Relaxed structures: W2MoReS8

Shear strain was applied to W2MoReS8 between [1-100] and [11-20]. The strain is the decrease of the right angle between them, in hundredths of a radian. Only the atoms relaxed in the strained cells.

W2MoReS8 (P-6m2), unstable to distortion according to a learned potential, relaxed in r2SCAN+D3(BJ) (VASP):
{"group": "P-6m2", "cell": {"a": 3.18, "c": 24.554}, "sites": [["Mo", "1e", "2/3", "1/3", 0], ["Re", "1f", "2/3", "1/3", 0.5], ["S", "2h", "1/3", "2/3", 0.0631], ["S", "2h", "1/3", "2/3", 0.4382], ["S", "2i", "2/3", "1/3", 0.188], ["S", "2i", "2/3", "1/3", 0.3149], ["W", "2h", "1/3", "2/3", 0.2514]]}

W2MoReS8 (P-6m2), +1.5% shear strain between [1-100] and [11-20], relaxed in r2SCAN+D3(BJ) (VASP):
{"group": "Pm", "cell": {"a": 3.159, "b": 24.545, "c": 3.18, "beta": 119.35}, "sites": [["Mo", "1a", 0.6666, 0, 0.3345], ["Re", "1b", 0.6667, 0.5, 0.3331], ["S", "2c", 0.3331, 0.4382, 0.6694], ["S", "2c", 0.3332, 0.0631, 0.6691], ["S", "2c", 0.6668, 0.1879, 0.331], ["S", "2c", 0.6668, 0.3149, 0.331], ["W", "2c", 0.3334, 0.2514, 0.6657]]}

W2MoReS8 (P-6m2), +1.5% shear strain between [1-100] and [11-20], relaxed in rev-vdW-DF2 (Quantum ESPRESSO):
{"group": "Pm", "cell": {"a": 3.15, "b": 24.628, "c": 3.171, "beta": 119.35}, "sites": [["Mo", "1a", 0.6666, 0, 0.3344], ["Re", "1b", 0.6667, 0.5, 0.3339], ["S", "2c", 0.3332, 0.437, 0.6697], ["S", "2c", 0.3333, 0.0637, 0.6692], ["S", "2c", 0.6668, 0.1875, 0.3307], ["S", "2c", 0.6668, 0.3158, 0.3307], ["W", "2c", 0.3334, 0.2516, 0.6656]]}

W2MoReS8 (P-6m2), +3% shear strain between [1-100] and [11-20], relaxed in r2SCAN+D3(BJ) (VASP):
{"group": "Pm", "cell": {"a": 3.139, "b": 24.545, "c": 3.18, "beta": 118.71}, "sites": [["Mo", "1a", 0.6664, 0, 0.3359], ["Re", "1b", 0.6661, 0.5, 0.334], ["S", "2c", 0.3319, 0.4383, 0.673], ["S", "2c", 0.3329, 0.0631, 0.6719], ["S", "2c", 0.6675, 0.1879, 0.328], ["S", "2c", 0.6675, 0.3149, 0.328], ["W", "2c", 0.3339, 0.2514, 0.6641]]}

W2MoReS8 (P-6m2), +3% shear strain between [1-100] and [11-20], relaxed in rev-vdW-DF2 (Quantum ESPRESSO):
{"group": "Pm", "cell": {"a": 3.13, "b": 24.628, "c": 3.171, "beta": 118.71}, "sites": [["Mo", "1a", 0.6666, 0, 0.3348], ["Re", "1b", 0.6668, 0.5, 0.3336], ["S", "2c", 0.3329, 0.437, 0.6719], ["S", "2c", 0.3331, 0.0637, 0.6711], ["S", "2c", 0.667, 0.1872, 0.3288], ["S", "2c", 0.667, 0.3154, 0.3289], ["W", "2c", 0.3334, 0.2513, 0.6652]]}

W2MoReS8 (P-6m2), +4.5% shear strain between [1-100] and [11-20], relaxed in r2SCAN+D3(BJ) (VASP):
{"group": "Pm", "cell": {"a": 3.118, "b": 24.545, "c": 3.181, "beta": 118.05}, "sites": [["Mo", "1a", 0.6662, 0, 0.3357], ["Re", "1b", 0.6662, 0.5, 0.3336], ["S", "2c", 0.3314, 0.4385, 0.6755], ["S", "2c", 0.3323, 0.0631, 0.673], ["S", "2c", 0.6679, 0.1881, 0.3264], ["S", "2c", 0.668, 0.3151, 0.3265], ["W", "2c", 0.3342, 0.2516, 0.6639]]}

W2MoReS8 (P-6m2), +4.5% shear strain between [1-100] and [11-20], relaxed in rev-vdW-DF2 (Quantum ESPRESSO):
{"group": "Pm", "cell": {"a": 3.109, "b": 24.628, "c": 3.172, "beta": 118.05}, "sites": [["Mo", "1a", 0.6661, 0, 0.3355], ["Re", "1b", 0.6666, 0.5, 0.3341], ["S", "2c", 0.3321, 0.4372, 0.6749], ["S", "2c", 0.3323, 0.0637, 0.6732], ["S", "2c", 0.6677, 0.1874, 0.3264], ["S", "2c", 0.6677, 0.3156, 0.3264], ["W", "2c", 0.3339, 0.2515, 0.6643]]}
